PdCoAuIn (Pmmm)

This crystal was built from PdNiAuIn (Pmmm) by replacing Ni by Co.

Structure relaxed by PBEsol in the program GPAW. Relaxed separately: the machine-learned potential PET-OMat-S.

Computing times, on virtual CPUs of a shared Intel Xeon server
Method | k-points | One run
PBEsol (GPAW) | 11×10×10 | 4.4 min on 8 CPUs
PET-OMat-S | n/a | under 1 s on 1 CPU
One run is the wall time to compute the 4-atom cell from scratch, at fixed geometry with those k-points, plus any analysis of its bands, orbitals and charges, which differs between methods.

The Fermi velocity is from interpolated bands, which at times puts it 10 to 20% too low. The density of states is a broadened average over interpolated bands, and can be 20% or more from the value at the Fermi level itself. The spins were started parallel, and another order may lie lower.

The crystal is orthorhombic (Pmmm). Its primitive cell in extended XYZ format, in Å:
4
Lattice="3.7347 0 0 0 4.0305 0 0 0 4.0881" pbc="T T T"
Co 0 0 0
Pd 0 2.015 2.044
In 1.867 0 2.044
Au 1.867 2.015 0

Property | PBEsol | PET-OMat-S
Formation energy (eV/atom) | −0.088 | −0.086
Spin moment per atom (μB) | 0.27 | n/a
Volume per atom (Å³) | 15.38 | 16.15
Bulk modulus (GPa) | 164 | 122
Density of states at E_F (states/eV per atom) | 1.04 | n/a
Shear modulus (GPa) | 55 | 41
Debye temperature from elasticity (K) | 277 | 242
Mean Fermi velocity (10⁵ m/s) | 1.9 | n/a

It has no band gap in PBEsol, and the states at the Fermi level are mainly Co d.

At 0 K, PET-OMat-S finds no imaginary vibration in a supercell of 32 atoms.